Crystal record: Mg4BC (P3m1)

This crystal was built from Mg2B (P-3m1) by replacing 50% of the B by C in an ordered pattern.

r2SCAN: meta-GGA DFT (VASP), gave the structure
HSE06: hybrid DFT (VASP), relaxed for itself
PET-OMat-S: machine-learned potential, relaxed for itself

Computing times, on virtual CPUs of a shared Intel Xeon server
Method | k-points | One run
r2SCAN (VASP) | 14×14×4 | not given
MVS (VASP) | 14×14×4 | not given
rSCAN (GPAW) | 14×14×4 | 3.3 min on 4 CPUs
HSE06 (VASP) | 12×12×4 | not given
PET-OMat-S | n/a | under 1 s on 1 CPU
One run is the wall time to compute the 6-atom cell from scratch, at fixed geometry with those k-points, plus any analysis of its bands, orbitals and charges, which differs between methods. HSE06 (VASP) takes its exact exchange from every second k-point along each axis.

The formation energy's elemental references include diamond-cubic C. HSE06 tends to make a metal's bands too wide and its moments too large, so a GGA is often nearer to measurement. The density of states is a broadened average over interpolated bands, and can be 20% or more from the value at the Fermi level itself.

Property | r2SCAN | HSE06 | PET-OMat-S
Formation energy (eV/atom) | 0.054 | 0.095 | 0.081
Volume per atom (Å³) | 14.71 | 14.79 | 14.89
Bulk modulus (GPa) | 78 | n/a | 70
Density of states within 0.4 eV of E_F (states/eV per atom) | 0.27 | 0.24 | n/a
Shear modulus (GPa) | 48 | n/a | 41
Debye temperature from elasticity (K) | 619 | n/a | 578

It has no band gap in r2SCAN, and the states at the Fermi level are mainly Mg p and Mg s. It has none in HSE06 either.

At 0 K, PBEsol in the program VASP finds no imaginary vibration at the zone centre. In r2SCAN it is unstable against its elements.

The crystal is trigonal, P3m1 (No. 156), with a = 2.941 Å, c = 11.777 Å. Its sites are C 1b (1/3, 2/3, 0.0006); B 1c (2/3, 1/3, 0.9987); Mg 1a (0, 0, 0.1606), 1a (0, 0, 0.8390), 1b (1/3, 2/3, 0.3864), 1c (2/3, 1/3, 0.6148).